Crystal record: Ag3IBr2 (P-3m1)

Ag3IBr2 was modelled from Ag3ClBr2 (P-3m1; itself made from AgBr by substitution) by replacing Cl by I.

How was it computed?
Our DFT code relaxed the cell in PBE, with our DFT code's soft PAW datasets, plane waves to 420 eV, Gaussian smearing of 0.02 eV. That geometry also served for the hybrid HSE06@PBE (GPAW). A copy was also relaxed with the machine-learned potential SevenNet-0.

The HSE06@PBE k-mesh misses a band edge, which was reached by a step of 0.09 eV along the PBE bands. Spin-orbit coupling is left out of the properties listed below, though the crystal holds I. The formation energy's elemental references include the Br2 molecule and the I2 molecule.

What does the calculation predict?
Band gap (eV): PBE gives 0.64, HSE06@PBE gives 1.75
Formation energy (eV/atom): PBE gives −0.344, SevenNet-0 gives −0.376
Volume per atom (Å³): PBE gives 26.34, SevenNet-0 gives 26.43
Bulk modulus (GPa): PBE gives 37

In PBE the gap is indirect; the valence edge is mainly I p and Ag d; the conduction edge is mainly Ag s. Local-orbital RPBE in the program SIESTA disagrees on the volume per atom, giving 28.60 Å³.

What is known of its stability?
At 0 K, PBE finds a vibration that is very soft or unstable, though PBE+D4 in the program VASP finds no imaginary vibration at the zone centre.

Where are the atoms?
The crystal is trigonal (P-3m1). Its primitive cell in fractional coordinates:
a, b, c = 4.225, 4.225, 10.223 Å; α, β, γ = 90°, 90°, 120°
I 0 0 0
Br 0.3333 0.6667 0.3405
Br 0.6667 0.3333 0.6595
Ag 0.3333 0.6667 0.8243
Ag 0.6667 0.3333 0.1757
Ag 0 0 0.5

Computing times, on virtual CPUs of a shared Intel Xeon (Granite Rapids) server
Method | k-points | One run
PBE (our DFT code) | 7×7×3 | 40 s on 1 CPU
r2SCAN (our DFT code) | 7×7×3 | 27 s on 1 CPU
HSE06@PBE (GPAW) | 4×4×2 | not given
SevenNet-0 | n/a | under 1 s on 1 CPU
One run is the wall time to compute the 6-atom cell from scratch, at fixed geometry with those k-points, plus any analysis of its bands, orbitals and charges, which differs between methods.